Relaxed structures: Zr2FeRh

In Zr2FeRh, every Fe atom was replaced by Ti, Co or Re. Each began in the structure of Zr2FeRh, and the atoms and the lattice relaxed within its symmetry.

Zr2FeRh (P4/mmm), spin-polarized, relaxed in GAM (VASP):
{"group": "P4/mmm", "cell": {"a": 3.264, "c": 6.603}, "sites": [["Fe", "1c", 0.5, 0.5, 0], ["Rh", "1d", 0.5, 0.5, 0.5], ["Zr", "2g", 0, 0, 0.2428]]}

Zr2FeRh (P4/mmm), spin-polarized, relaxed in AM05 (VASP):
{"group": "P4/mmm", "cell": {"a": 3.199, "c": 6.371}, "sites": [["Fe", "1c", 0.5, 0.5, 0], ["Rh", "1d", 0.5, 0.5, 0.5], ["Zr", "2g", 0, 0, 0.2403]]}

Zr2FeRh (P4/mmm), spin-polarized, relaxed in HSE06 (our DFT code) (doubtful):
{"group": "P4/mmm", "cell": {"a": 3.253, "c": 6.634}, "sites": [["Fe", "1c", 0.5, 0.5, 0], ["Rh", "1d", 0.5, 0.5, 0.5], ["Zr", "2g", 0, 0, 0.2496]]}

Zr2TiRh (P4/mmm), unstable to distortion according to a learned potential, relaxed in GAM (VASP):
{"group": "P4/mmm", "cell": {"a": 3.314, "c": 6.988}, "sites": [["Rh", "1d", 0.5, 0.5, 0.5], ["Ti", "1c", 0.5, 0.5, 0], ["Zr", "2g", 0, 0, 0.2626]]}

Zr2TiRh (P4/mmm), unstable to distortion according to a learned potential, relaxed in AM05 (VASP):
{"group": "P4/mmm", "cell": {"a": 3.263, "c": 6.84}, "sites": [["Rh", "1d", 0.5, 0.5, 0.5], ["Ti", "1c", 0.5, 0.5, 0], ["Zr", "2g", 0, 0, 0.2651]]}

Zr2CoRh (P4/mmm), spin-polarized, relaxed in PBEsol (our DFT code):
{"group": "P4/mmm", "cell": {"a": 3.181, "c": 6.456}, "sites": [["Co", "1c", 0.5, 0.5, 0], ["Rh", "1d", 0.5, 0.5, 0.5], ["Zr", "2g", 0, 0, 0.2401]]}

Zr2CoRh (P4/mmm), spin-polarized, relaxed in GAM (VASP):
{"group": "P4/mmm", "cell": {"a": 3.264, "c": 6.547}, "sites": [["Co", "1c", 0.5, 0.5, 0], ["Rh", "1d", 0.5, 0.5, 0.5], ["Zr", "2g", 0, 0, 0.2427]]}

Zr2CoRh (P4/mmm), spin-polarized, relaxed in AM05 (VASP):
{"group": "P4/mmm", "cell": {"a": 3.186, "c": 6.416}, "sites": [["Co", "1c", 0.5, 0.5, 0], ["Rh", "1d", 0.5, 0.5, 0.5], ["Zr", "2g", 0, 0, 0.2399]]}

Zr2CoRh (P4/mmm), spin-polarized, relaxed in HSE06 (our DFT code):
{"group": "P4/mmm", "cell": {"a": 3.257, "c": 6.476}, "sites": [["Co", "1c", 0.5, 0.5, 0], ["Rh", "1d", 0.5, 0.5, 0.5], ["Zr", "2g", 0, 0, 0.2453]]}

Zr2ReRh (P4/mmm), relaxed in PBEsol (our DFT code):
{"group": "P4/mmm", "cell": {"a": 3.27, "c": 6.461}, "sites": [["Re", "1c", 0.5, 0.5, 0], ["Rh", "1d", 0.5, 0.5, 0.5], ["Zr", "2g", 0, 0, 0.2463]]}

Zr2ReRh (P4/mmm), relaxed in GAM (VASP):
{"group": "P4/mmm", "cell": {"a": 3.304, "c": 6.577}, "sites": [["Re", "1c", 0.5, 0.5, 0], ["Rh", "1d", 0.5, 0.5, 0.5], ["Zr", "2g", 0, 0, 0.2444]]}

Zr2ReRh (P4/mmm), relaxed in AM05 (VASP):
{"group": "P4/mmm", "cell": {"a": 3.266, "c": 6.455}, "sites": [["Re", "1c", 0.5, 0.5, 0], ["Rh", "1d", 0.5, 0.5, 0.5], ["Zr", "2g", 0, 0, 0.2462]]}

Zr2ReRh (P4/mmm), relaxed in HSE06 (our DFT code):
{"group": "P4/mmm", "cell": {"a": 3.286, "c": 6.51}, "sites": [["Re", "1c", 0.5, 0.5, 0], ["Rh", "1d", 0.5, 0.5, 0.5], ["Zr", "2g", 0, 0, 0.2453]]}

Zr2ReRh (P4/mmm), held on the lattice of Zr2FeRh, relaxed in r2SCAN (our DFT code):
{"group": "P4/mmm", "cell": {"a": 3.237, "c": 6.5}, "sites": [["Re", "1c", 0.5, 0.5, 0], ["Rh", "1d", 0.5, 0.5, 0.5], ["Zr", "2g", 0, 0, 0.2462]]}

Zr2ReRh (P4/mmm), held on the lattice of Zr2FeRh, relaxed in PBEsol (our DFT code):
{"group": "P4/mmm", "cell": {"a": 3.203, "c": 6.378}, "sites": [["Re", "1c", 0.5, 0.5, 0], ["Rh", "1d", 0.5, 0.5, 0.5], ["Zr", "2g", 0, 0, 0.2471]]}

Zr2ReRh (P4/mmm), held on the lattice of Zr2FeRh, relaxed in GAM (VASP):
{"group": "P4/mmm", "cell": {"a": 3.265, "c": 6.602}, "sites": [["Re", "1c", 0.5, 0.5, 0], ["Rh", "1d", 0.5, 0.5, 0.5], ["Zr", "2g", 0, 0, 0.2445]]}

Zr2ReRh (P4/mmm), held on the lattice of Zr2FeRh, relaxed in AM05 (VASP):
{"group": "P4/mmm", "cell": {"a": 3.199, "c": 6.372}, "sites": [["Re", "1c", 0.5, 0.5, 0], ["Rh", "1d", 0.5, 0.5, 0.5], ["Zr", "2g", 0, 0, 0.2471]]}

Zr2ReRh (P4/mmm), held on the lattice of Zr2FeRh, relaxed in HSE06 (our DFT code):
{"group": "P4/mmm", "cell": {"a": 3.253, "c": 6.633}, "sites": [["Re", "1c", 0.5, 0.5, 0], ["Rh", "1d", 0.5, 0.5, 0.5], ["Zr", "2g", 0, 0, 0.2445]]}
